Relaxed structures: KNaO

In KNaO, a fraction x of the Na atoms was replaced by Ag. Every composition used one cell of 12 atoms with 4 of these sites, and the atoms and the lattice relaxed.

KNaO (P4/nmm), relaxed in r2SCAN (our DFT code):
{"group": "P4/nmm", "origin": 2, "cell": {"a": 3.966, "c": 6.175}, "sites": [["K", "2c", 0.25, 0.25, 0.6352], ["Na", "2a", 0.25, 0.75, 0], ["O", "2c", 0.25, 0.25, 0.2064]]}

KNaO (P4/nmm), relaxed in rVV10 (VASP):
{"group": "P4/nmm", "origin": 2, "cell": {"a": 3.993, "c": 6.259}, "sites": [["K", "2c", 0.25, 0.25, 0.3659], ["Na", "2a", 0.25, 0.75, 0], ["O", "2c", 0.25, 0.25, 0.7923]]}

KNaO (P4/nmm), relaxed in r2SCAN+D3(BJ)-ATM (our DFT code):
{"group": "P4/nmm", "origin": 2, "cell": {"a": 3.936, "c": 6.148}, "sites": [["K", "2c", 0.25, 0.25, 0.6353], ["Na", "2a", 0.25, 0.75, 0], ["O", "2c", 0.25, 0.25, 0.2071]]}

KNaO (P4/nmm), relaxed in OFR2 (VASP):
{"group": "P4/nmm", "origin": 2, "cell": {"a": 3.953, "c": 6.155}, "sites": [["K", "2c", 0.25, 0.25, 0.366], ["Na", "2a", 0.25, 0.75, 0], ["O", "2c", 0.25, 0.25, 0.7919]]}

KNaO (P4/nmm), relaxed in WC (SIESTA):
{"group": "P4/nmm", "origin": 2, "cell": {"a": 3.986, "c": 6.192}, "sites": [["K", "2c", 0.25, 0.25, 0.6327], ["Na", "2a", 0.25, 0.75, 0], ["O", "2c", 0.25, 0.25, 0.21]]}

K4Na3AgO4 (I-42m), relaxed in PBEsol (our DFT code):
{"group": "I-42m", "cell": {"a": 5.579, "c": 12.662}, "sites": [["Ag", "2a", 0, 0, 0], ["K", "8i", 0.2492, 0.2492, 0.8168], ["Na", "2b", 0, 0, 0.5], ["Na", "4c", 0, 0.5, 0], ["O", "8i", 0.2453, 0.2453, 0.607]]}

K4Na3AgO4 (I-42m), relaxed in WC (SIESTA):
{"group": "I-42m", "cell": {"a": 5.594, "c": 12.698}, "sites": [["Ag", "2a", 0, 0, 0], ["K", "8i", 0.2491, 0.2491, 0.8166], ["Na", "2b", 0, 0, 0.5], ["Na", "4c", 0, 0.5, 0], ["O", "8i", 0.2453, 0.2453, 0.6078]]}

K2NaAgO2 (P-4m2), relaxed in r2SCAN (our DFT code):
{"group": "P-4m2", "cell": {"a": 3.947, "c": 6.452}, "sites": [["Ag", "1a", 0, 0, 0], ["K", "2g", 0, 0.5, 0.3645], ["Na", "1b", 0.5, 0.5, 0], ["O", "2g", 0, 0.5, 0.7822]]}

K2NaAgO2 (P-4m2), relaxed in PBEsol (our DFT code):
{"group": "P-4m2", "cell": {"a": 3.951, "c": 6.394}, "sites": [["Ag", "1a", 0, 0, 0], ["K", "2g", 0, 0.5, 0.3642], ["Na", "1b", 0.5, 0.5, 0], ["O", "2g", 0, 0.5, 0.7829]]}

K2NaAgO2 (P-4m2), relaxed in rVV10 (VASP):
{"group": "P-4m2", "cell": {"a": 3.992, "c": 6.537}, "sites": [["Ag", "1a", 0, 0, 0], ["K", "2g", 0, 0.5, 0.3659], ["Na", "1b", 0.5, 0.5, 0], ["O", "2g", 0, 0.5, 0.7784]]}

K2NaAgO2 (P-4m2), relaxed in r2SCAN+D3(BJ)-ATM (our DFT code):
{"group": "P-4m2", "cell": {"a": 3.916, "c": 6.434}, "sites": [["Ag", "1a", 0, 0, 0], ["K", "2g", 0, 0.5, 0.365], ["Na", "1b", 0.5, 0.5, 0], ["O", "2g", 0, 0.5, 0.7811]]}

K2NaAgO2 (P-4m2), relaxed in OFR2 (VASP):
{"group": "P-4m2", "cell": {"a": 3.926, "c": 6.433}, "sites": [["Ag", "1a", 0, 0, 0], ["K", "2g", 0, 0.5, 0.3645], ["Na", "1b", 0.5, 0.5, 0], ["O", "2g", 0, 0.5, 0.7815]]}

K2NaAgO2 (P-4m2), relaxed in WC (SIESTA):
{"group": "P-4m2", "cell": {"a": 3.957, "c": 6.42}, "sites": [["Ag", "1a", 0, 0, 0], ["K", "2g", 0, 0.5, 0.3649], ["Na", "1b", 0.5, 0.5, 0], ["O", "2g", 0, 0.5, 0.7811]]}

K4NaAg3O4 (I-42m), unstable to distortion according to a learned potential, relaxed in PBEsol (our DFT code):
{"group": "I-42m", "cell": {"a": 5.48, "c": 13.338}, "sites": [["Ag", "2a", 0, 0, 0], ["Ag", "4c", 0, 0.5, 0], ["K", "8i", 0.2494, 0.2494, 0.1808], ["Na", "2b", 0, 0, 0.5], ["O", "8i", 0.2422, 0.2422, 0.3858]]}

K4NaAg3O4 (I-42m), unstable to distortion according to a learned potential, relaxed in WC (SIESTA):
{"group": "I-42m", "cell": {"a": 5.498, "c": 13.353}, "sites": [["Ag", "2a", 0, 0, 0], ["Ag", "4c", 0, 0.5, 0], ["K", "8i", 0.2488, 0.2488, 0.1812], ["Na", "2b", 0, 0, 0.5], ["O", "8i", 0.2426, 0.2426, 0.3853]]}

KAgO (P4/nmm), relaxed in r2SCAN (our DFT code):
{"group": "P4/nmm", "origin": 2, "cell": {"a": 3.859, "c": 6.881}, "sites": [["Ag", "2a", 0.25, 0.75, 0], ["K", "2c", 0.25, 0.25, 0.6386], ["O", "2c", 0.25, 0.25, 0.2379]]}

KAgO (P4/nmm), relaxed in PBEsol (our DFT code):
{"group": "P4/nmm", "origin": 2, "cell": {"a": 3.828, "c": 6.882}, "sites": [["Ag", "2a", 0.25, 0.75, 0], ["K", "2c", 0.25, 0.25, 0.6413], ["O", "2c", 0.25, 0.25, 0.2379]]}

KAgO (P4/nmm), relaxed in rVV10 (VASP):
{"group": "P4/nmm", "origin": 2, "cell": {"a": 3.911, "c": 6.975}, "sites": [["Ag", "2a", 0.25, 0.75, 0], ["K", "2c", 0.25, 0.25, 0.6373], ["O", "2c", 0.25, 0.25, 0.2441]]}

KAgO (P4/nmm), relaxed in r2SCAN+D3(BJ)-ATM (our DFT code):
{"group": "P4/nmm", "origin": 2, "cell": {"a": 3.838, "c": 6.846}, "sites": [["Ag", "2a", 0.25, 0.75, 0], ["K", "2c", 0.25, 0.25, 0.6375], ["O", "2c", 0.25, 0.25, 0.2391]]}

KAgO (P4/nmm), relaxed in OFR2 (VASP):
{"group": "P4/nmm", "origin": 2, "cell": {"a": 3.83, "c": 6.876}, "sites": [["Ag", "2a", 0.25, 0.75, 0], ["K", "2c", 0.25, 0.25, 0.6393], ["O", "2c", 0.25, 0.25, 0.2393]]}

KAgO (P4/nmm), relaxed in WC (SIESTA):
{"group": "P4/nmm", "origin": 2, "cell": {"a": 3.849, "c": 6.87}, "sites": [["Ag", "2a", 0.25, 0.75, 0], ["K", "2c", 0.25, 0.25, 0.6404], ["O", "2c", 0.25, 0.25, 0.2384]]}
